TiMoRuIr5 (Pmm2)

This crystal was derived from TaMoRuCo5 (Pmm2; itself made from TaCo3 by substitution) by replacing Co by Ir, then replacing Ta by Ti.

Method
r2SCAN: meta-GGA DFT (VASP), gave the structure
HSE06: hybrid DFT (VASP), at the r2SCAN geometry
PBEsol: plane-wave DFT (GPAW), relaxed for itself
PET-OMAD-S: machine-learned potential, relaxed for itself

Computing times, on virtual CPUs of a shared Intel Xeon server
Method | k-points | One run
r2SCAN (VASP) | 10×10×5 | not given
r2SCAN (GPAW) | 10×10×5 | 6.8 min on 8 CPUs
PBEsol (GPAW) | 10×10×5 | 2.5 min on 8 CPUs
mBEEF (VASP) | 10×10×5 | not given
HSE06 (VASP) | 8×8×4 | not given
PET-OMAD-S | n/a | under 1 s on 1 CPU
One run is the wall time to compute the 8-atom cell from scratch, at fixed geometry with those k-points, plus any analysis of its bands, orbitals and charges, which differs between methods. HSE06 (VASP) takes its exact exchange from every second k-point along each axis.

HSE06 tends to make a metal's bands too wide and its moments too large, so a GGA is often nearer to measurement. The density of states is a broadened average over interpolated bands, and can be 20% or more from the value at the Fermi level itself.

Structure
The crystal is orthorhombic (Pmm2). Its primitive cell in extended XYZ format, in Å:
8
Lattice="3.8494 0 0 0 3.8677 0 0 0 7.7166" pbc="T T T"
Ir 0 1.934 5.77
Ir 1.925 0 5.775
Ir 1.925 1.934 0.004
Ir 0 1.934 1.955
Ir 1.925 1.934 3.856
Mo 0 0 3.818
Ru 1.925 0 1.975
Ti 0 0 7.715

Properties
Method | Formation energy (eV/atom) | Volume per atom (Å³) | Bulk modulus (GPa) | Density of states at E_F (states/eV per atom)
r2SCAN | −0.535 | 14.36 | n/a | 0.50
HSE06 | n/a | n/a | n/a | 0.31
PBEsol | −0.486 | 14.08 | n/a | 0.55
PET-OMAD-S | −0.476 | 14.07 | 310 | n/a

It has no band gap in r2SCAN. It has none in HSE06 either.

Stability
At 0 K, PET-OMAD-S finds no imaginary vibration in a supercell of 32 atoms.